Relaxed structures from a DFT study of Ge (Fd-3m)

They can include metastable forms, forms that only their symmetry keeps from distorting, and reference structures, such as a clean host or a free molecule. Many lattices were held, and may come from another functional.

The perfect crystal (Ge), relaxed in PBEsol with the lattice free:
{"group": "Fd-3m", "origin": 2, "cell": {"a": 5.701}, "sites": [["Ge", "8a", 0.125, 0.125, 0.125]]}
